Monoclinic Co3Si2Ge2 from first principles

Co3Si2Ge2 was derived from Co3Ge4 (C2/m) by replacing 50% of the Ge by Si in an ordered pattern.

We optimised the atoms and lattice with plane-wave r2SCAN in our DFT code, keeping the symmetry. We then ran RPA@r2SCAN (VASP) on the result. For comparison we relaxed it with the hybrid HSE06 (our DFT code) and PBEsol (our DFT code).

Computing times, on virtual CPUs of a shared AMD EPYC server
Method | k-points | One run
r2SCAN (our DFT code) | 11×11×8 | 3.6 min on 1 CPU
r2SCAN (VASP) | 11×11×8 | not given
PBEsol (our DFT code) | 11×11×8 | 2.4 min on 1 CPU
r2SCAN (our DFT code, second run) | 11×11×8 | 2.2 min on 1 CPU
HSE06 (our DFT code) | 9×9×7 | 87 s on 8 CPUs
RPA@r2SCAN (VASP) | n/a | not given
One run is the wall time to compute the 7-atom cell from scratch, at fixed geometry with those k-points, plus any analysis of its bands, orbitals and charges, which differs between methods. The RPA's time for a cell covers about twenty starts of its program, on the primitive cell and several k-meshes, which count as one run.

The properties listed below are for a state with no moment on Co. The RPA's numerical error is about 5 meV per atom in a crystal with a clear gap and 15 in one without, or at times three times that, so it doesn't resolve smaller differences. Its formation energies count from magnetic elements whose own energies can be 0.1 to 0.2 eV per atom off. HSE06 tends to make a metal's bands too wide and its moments too large, so a GGA is often nearer to measurement. The density of states is a broadened average over interpolated bands, and can be 20% or more from the value at the Fermi level itself.

The crystal is monoclinic (Cm). Its primitive cell in POSCAR format:
Co3Si2Ge2
1.0
5.5066 -1.8117 -0.0456
5.5066 1.8117 -0.0456
-0.953 0 4.5909
Co Si Ge
3 2 2
Direct
0.0025 0.0025 0.9824
0.2081 0.2081 0.334
0.7919 0.7919 0.6703
0.1834 0.1834 0.8252
0.4306 0.4306 0.6862
0.8211 0.8211 0.1773
0.5624 0.5624 0.3246

At 0 K, PBEsol finds no imaginary vibration at the zone centre.

Formation energy (eV/atom): r2SCAN gives −0.093, HSE06 gives 0.035, PBEsol gives −0.320, RPA@r2SCAN gives −0.094
Volume per atom (Å³): r2SCAN gives 13.06, HSE06 gives 12.89, PBEsol gives 12.94
Density of states within 0.4 eV of E_F (states/eV per atom): r2SCAN gives 0.74, HSE06 gives 0.45, PBEsol gives 0.78

It has no band gap in r2SCAN, and the states at the Fermi level are mainly Co d. It has none in HSE06 either.